Relaxed structures: SnWO5

In SnWO5, a fraction x of the Sn atoms was replaced by Hf. Every composition used one cell of 14 atoms with 2 of these sites, and the atoms and the lattice relaxed.

SnWO5 (Pm), relaxed in PBE (Quantum ESPRESSO):
{"group": "Pm", "cell": {"a": 3.814, "b": 3.789, "c": 6.817, "beta": 97.78}, "sites": [["O", "1a", 0.2418, 0, 0.9129], ["O", "1a", 0.3812, 0, 0.4853], ["O", "1a", 0.8024, 0, 0.1794], ["O", "1b", 0.3173, 0.5, 0.2059], ["O", "1b", 0.7842, 0.5, 0.724], ["Sn", "1a", 0.6848, 0, 0.7727], ["W", "1a", 0.2882, 0, 0.2198]]}
